Relaxed structures: CaGe2O5

The amount of Re in CaGe2O5 was varied, by putting it in place of one Ca atom in cells of 48 and 32 atoms. In each cell the atoms and the lattice relaxed.

Re substituting for Ca in CaGe2O5 (C2/c), 16.7% Re, spin-polarized, relaxed in r2SCAN:
48
Lattice="0.5854 -4.2954 6.2702 0.4645 4.5061 6.4251 -9.7905 4.5361 0.1317" pbc="T T T"
O -0.712 -0.622 1.635
Ge -7.241 2.89 1.625
Ca -4.095 1.616 1.748
O -1.897 1.793 2.443
O -6.393 3.923 2.754
Ge -1.316 0.111 3.183
O -6.037 0.771 3.542
O -9.402 5.436 3.578
O -0.675 -1.599 4.014
O -4.189 2.815 3.974
Ca -1.944 3.012 4.668
O -2 0.73 4.757
Ge -5.342 1.782 4.808
O -5.309 5.153 4.833
Ge -8.633 6.226 4.929
Re -8.385 2.944 4.958
O -7.844 4.871 5.745
O -3.009 -1.662 5.765
O -4.518 0.61 5.817
O 0.151 2.664 5.845
O -6.451 2.759 5.789
O -1.317 4.921 5.939
Ge -2.699 0.172 6.353
Ge -6.019 4.603 6.442
Ge 0.449 4.466 6.475
O -0.928 -0.254 6.919
O -7.437 -0.189 6.902
O -2.389 2.001 6.925
O -4.248 4.157 6.975
O -5.745 6.418 6.993
O -8.873 1.981 7.11
Ge -0.146 -1.487 7.874
O -3.362 -0.396 7.959
Ge -3.419 2.967 7.953
O -6.745 3.983 8.012
Ca -0.363 1.63 8.169
Ca -6.806 1.701 8.211
O -7.91 6.274 8.748
O -4.548 1.959 8.837
O 0.592 -0.503 9.149
O -2.657 3.916 9.234
Ge -4.063 0.239 9.517
Ge -7.389 4.678 9.592
O -2.198 0.922 9.937
O -6.892 2.993 10.393
Ca -4.632 3.145 11.032
Ge -1.443 1.882 11.222
O -8.079 5.404 11.21

Re substituting for Ca in CaGe2O5 (C2/c), 16.7% Re, spin-polarized, relaxed in PBEsol:
48
Lattice="0.5895 -4.2996 6.2823 0.4508 4.5296 6.4523 -9.7831 4.5702 0.1453" pbc="T T T"
Ge -7.235 2.921 1.639
O -0.72 -0.643 1.653
Ca -4.112 1.635 1.761
O -1.926 1.8 2.445
O -6.416 3.94 2.821
Ge -1.32 0.127 3.193
O -6.011 0.799 3.517
O -9.391 5.514 3.554
O -4.163 2.843 4.001
O -0.616 -1.577 4.076
Ca -1.938 3.037 4.684
O -1.982 0.767 4.777
Ge -5.331 1.797 4.817
O -5.3 5.211 4.857
Re -8.383 2.965 4.992
Ge -8.641 6.266 4.956
O -3.003 -1.657 5.79
O -4.527 0.607 5.837
O -6.481 2.782 5.775
O -7.889 4.86 5.761
O 0.139 2.667 5.884
O -1.343 4.92 5.97
Ge -2.695 0.188 6.374
Ge 0.43 4.48 6.511
Ge -6.019 4.642 6.472
O -0.906 -0.227 6.932
O -7.418 -0.129 6.941
O -2.383 2.028 6.942
O -4.235 4.211 7.01
O -5.753 6.475 7.014
O -8.871 2.044 7.107
Ge -0.15 -1.475 7.91
O -3.366 -0.395 7.985
Ge -3.415 2.997 7.987
O -6.767 3.996 8.041
Ca -0.381 1.638 8.2
Ca -6.822 1.726 8.27
O -7.933 6.32 8.781
O -4.57 1.987 8.858
O 0.562 -0.484 9.212
O -2.673 3.931 9.311
Ge -4.059 0.266 9.548
Ge -7.389 4.719 9.627
O -2.173 0.961 9.942
O -6.872 3.033 10.449
Ca -4.617 3.181 11.058
Ge -1.44 1.908 11.266
O -8.069 5.481 11.259

Re substituting for Ca in CaGe2O5 (C2/c), 16.7% Re, spin-polarized, relaxed in HSE06:
48
Lattice="0.5686 -4.297 6.2728 0.4645 4.4875 6.4128 -9.8034 4.5082 0.1389" pbc="T T T"
O -8.045 4.071 0.651
O -0.723 -0.615 1.623
Ge -7.257 2.866 1.643
Ca -4.084 1.61 1.731
O -1.894 1.783 2.452
O -6.399 3.911 2.744
Ge -1.319 0.095 3.185
O -6.07 0.74 3.569
O -9.428 5.397 3.587
O -0.701 -1.607 3.995
O -4.212 2.79 3.957
Ca -1.964 2.985 4.678
O -2.004 0.708 4.761
Ge -5.362 1.767 4.802
O -5.309 5.117 4.84
Ge -8.645 6.186 4.92
Re -8.386 2.914 4.961
O -7.842 4.849 5.737
O -3.021 -1.671 5.758
O -4.522 0.6 5.799
O -6.448 2.741 5.797
O 0.154 2.651 5.827
O -1.309 4.91 5.91
Ge -2.716 0.155 6.351
Ge -6.036 4.57 6.443
Ge 0.449 4.452 6.455
O -0.96 -0.277 6.939
O -2.411 1.977 6.93
O -4.271 4.123 6.992
O -5.762 6.379 7.001
O -8.906 1.945 7.119
Ge -0.164 -1.506 7.879
O -3.397 -0.406 7.952
Ge -3.436 2.937 7.961
O -6.766 3.96 8.012
Ca -0.355 1.619 8.143
Ca -6.824 1.682 8.195
O -4.561 1.935 8.85
O -7.921 6.238 8.763
O 0.591 -0.512 9.125
O -2.656 3.89 9.215
Ge -4.087 0.215 9.518
Ge -7.413 4.638 9.598
O -2.231 0.89 9.942
O -6.926 2.947 10.382
Ca -4.67 3.105 11.048
Ge -1.456 1.862 11.197
O -8.107 5.339 11.21

Re substituting for Ca in CaGe2O5 (C2/c), 25% Re, spin-polarized, relaxed in r2SCAN:
32
Lattice="-6.472 -0.0929 0.063 0.4356 -4.5027 6.4297 0.5601 4.2969 6.2793" pbc="T T T"
Ge -0.01 0.034 0.057
O -0.648 -0.674 1.628
O -3.12 -0.51 2.649
O -1.643 1.757 2.668
Ge -1.383 -0.06 3.212
O -4.251 2.456 3.731
O -0.974 -1.886 3.892
O -6.038 0.126 3.96
Ge -2.143 -2.847 4.827
Re -5.502 -1.804 4.761
O -2.115 0.494 4.817
Ge -5.264 1.484 4.778
Ca -2.173 2.785 4.895
O 0.06 2.65 5.519
O -3.406 -1.825 5.574
O -1.422 -3.828 6.11
O -4.511 0.689 6.135
Ge -2.807 -0.117 6.4
O -4.109 3.597 6.711
O -1.068 -0.815 6.834
O -2.229 1.579 7.113
O -5.522 -2.972 7.388
Ca -0.018 1.333 7.684
Ca -3.283 -3.078 7.872
Ge -0.202 -1.768 8.02
O -3.445 -0.825 7.957
Ge -3.382 2.586 7.966
O -4.452 1.543 8.881
O 0.565 -0.535 9.005
Ge -4.115 -0.235 9.539
O -2.331 0.236 10.088
O -4.8 0.447 11.203

Re substituting for Ca in CaGe2O5 (C2/c), 25% Re, spin-polarized, relaxed in PBEsol:
32
Lattice="-6.4545 -0.1149 0.0698 0.4133 -4.5365 6.4745 0.5667 4.3055 6.3041" pbc="T T T"
Ge -0.017 0.034 0.071
O -0.642 -0.706 1.648
O -3.143 -0.52 2.689
O -1.635 1.764 2.7
Ge -1.385 -0.072 3.238
O -4.234 2.427 3.731
O -0.955 -1.916 3.961
O -5.975 0.039 4.003
Re -5.497 -1.863 4.786
O -2.123 0.507 4.847
Ge -5.244 1.459 4.806
Ge -2.173 -2.888 4.87
Ca -2.179 2.782 4.929
O -3.48 -1.825 5.543
O 0.042 2.654 5.529
O -1.472 -3.845 6.2
O -4.509 0.707 6.218
Ge -2.802 -0.131 6.437
O -4.068 3.596 6.712
O -1.055 -0.869 6.808
O -2.193 1.556 7.165
O -5.508 -3.021 7.454
Ca 0.011 1.323 7.689
Ca -3.282 -3.134 7.936
O -3.425 -0.882 7.991
Ge -3.369 2.573 7.994
Ge -0.225 -1.79 8.07
O 0.536 -0.517 9.031
O -4.437 1.545 8.964
Ge -4.111 -0.281 9.581
O -2.321 0.174 10.148
O -4.822 0.44 11.268

Re substituting for Ca in CaGe2O5 (C2/c), 25% Re, spin-polarized, relaxed in HSE06:
32
Lattice="-6.4831 -0.0799 0.0704 0.4376 -4.4849 6.4124 0.5452 4.2927 6.2726" pbc="T T T"
Ge -0.008 0.032 0.047
O -0.646 -0.659 1.623
O -3.113 -0.504 2.623
O -1.646 1.754 2.654
Ge -1.389 -0.055 3.205
O -4.273 2.465 3.743
O -0.995 -1.865 3.878
O -6.071 0.157 3.968
Ge -2.145 -2.819 4.828
Re -5.532 -1.779 4.759
O -2.133 0.496 4.804
Ge -5.282 1.495 4.787
Ca -2.174 2.782 4.875
O 0.055 2.643 5.521
O -3.395 -1.81 5.588
O -1.409 -3.816 6.079
O -4.517 0.703 6.129
Ge -2.821 -0.108 6.389
O -4.145 3.603 6.723
O -1.083 -0.795 6.835
O -2.249 1.589 7.096
O -5.541 -2.942 7.359
Ca -0.04 1.349 7.694
Ca -3.307 -3.049 7.868
Ge -0.204 -1.759 7.99
O -3.451 -0.798 7.959
Ge -3.4 2.587 7.953
O -4.466 1.554 8.871
O 0.569 -0.537 8.974
Ge -4.133 -0.211 9.537
O -2.357 0.263 10.091
O -4.819 0.445 11.185
